Computed properties of AlB5As6 (Pm)

This crystal was derived from AlB5N6 (Pm; itself made from BN by substitution) by replacing N by As.

Structure relaxed by rev-vdW-DF2 in the program VASP. Also run on that structure: the hybrid HSEsol (VASP), r2SCAN+rVV10 (VASP) and LDA (Quantum ESPRESSO).

Computing times, on virtual CPUs of a shared server
Method | k-points | One run
rev-vdW-DF2 (VASP) | 4×9×4 | not given
LDA (Quantum ESPRESSO) | 4×9×4 | 4.6 min on 2 CPUs
r2SCAN+rVV10 (VASP) | 4×9×4 | not given
HSEsol (VASP) | 2×5×2 | not given
One run is the wall time to compute the 12-atom cell from scratch, at fixed geometry with those k-points, plus any analysis of its bands, orbitals and charges, which differs between methods.

The cell's proportions changed by 47% as it relaxed. The HSEsol k-mesh misses a band edge, which was reached by a step of 0.10 eV along the rev-vdW-DF2 bands.

Property | Method and value
Band gap (eV) | rev-vdW-DF2 gives 0.55, HSEsol gives 1.20, r2SCAN+rVV10 gives 0.76, LDA gives 0.47
Formation energy (eV/atom) | rev-vdW-DF2 gives 0.043
Volume per atom (Å³) | rev-vdW-DF2 gives 15.35
Harmonic-mean hole mass (m_e) | rev-vdW-DF2 gives 0.28

In rev-vdW-DF2 the gap is indirect; the valence edge is mainly As p.

In rev-vdW-DF2 it is unstable against its elements.

data_AlB5As6
_symmetry_space_group_name_H-M 'Pm'
_symmetry_Int_Tables_number 6
_cell_length_a 6.113
_cell_length_b 3.49
_cell_length_c 8.635
_cell_angle_alpha 90
_cell_angle_beta 90.36
_cell_angle_gamma 90
loop_
_atom_site_label
_atom_site_fract_x
_atom_site_fract_y
_atom_site_fract_z
B1 0.0477 0 0.0278
B2 0.5606 0.5 0.0122
B3 0.7225 0 0.6843
B4 0.3966 0 0.3319
B5 0.8847 0.5 0.3465
As1 0.0261 0 0.7867
As2 0.578 0.5 0.7702
As3 0.7242 0 0.4332
As4 0.2246 0.5 0.4008
As5 0.3928 0 0.0892
As6 0.8819 0.5 0.106
Al1 0.2199 0.5 0.6761

Al has 4 As at 2.32 to 2.38 Å; B has 4 As at 2.05 to 2.18 Å.